Relaxed structures: RhF3

One point defect at a time was put into RhF3: F vacancy; Rh vacancy. The perfect cell has 32 atoms. Its lattice was held, and the atoms relaxed.

RhF3 (R-3c), relaxed in PBE (VASP):
{"group": "R-3c", "cell": {"a": 4.998, "c": 13.767}, "sites": [["F", "18e", 0, 0.3424, 0.25], ["Rh", "6b", 0, 0, 0]]}

A neutral F vacancy in RhF3 (R-3c), 32-atom cell, spin-polarized, relaxed in PBE (VASP):
{"group": "C2", "cell": {"a": 10.842, "b": 9.996, "c": 7.373, "beta": 96.33}, "sites": [["F", "2a", 0, 0.079, 0], ["F", "2b", 0, 0.4284, 0.5], ["F", "2b", 0, 0.9211, 0.5], ["F", "4c", 0.0843, 0.6657, 0.6789], ["F", "4c", 0.085, 0.8346, 0.1712], ["F", "4c", 0.085, 0.165, 0.6723], ["F", "4c", 0.0859, 0.3351, 0.1669], ["F", "4c", 0.1644, 0.5853, 0.3253], ["F", "4c", 0.1645, 0.9149, 0.8289], ["F", "4c", 0.1648, 0.4135, 0.8335], ["F", "4c", 0.1651, 0.0848, 0.3273], ["F", "4c", 0.2424, 0.6701, 0.9995], ["F", "4c", 0.2476, 0.3285, 0.4991], ["Rh", "4c", 0, 0.9999, 0.2499], ["Rh", "4c", 0.0002, 0.4991, 0.7557], ["Rh", "4c", 0.2497, 0.7499, 0.751], ["Rh", "4c", 0.25, 0.7499, 0.2499]]}

A neutral Rh vacancy in RhF3 (R-3c), 32-atom cell, spin-polarized, relaxed in PBE (VASP):
{"group": "R-3", "cell": {"a": 9.996, "c": 13.767}, "sites": [["F", "18f", 0.0005, 0.6737, 0.7487], ["F", "18f", 0.0009, 0.1712, 0.7494], ["F", "18f", 0.0052, 0.8388, 0.9165], ["F", "18f", 0.0156, 0.1816, 0.4139], ["Rh", "3a", 0, 0, 0], ["Rh", "9d", 0, 0.5, 0.5], ["Rh", "9e", 0, 0.5, 0]]}
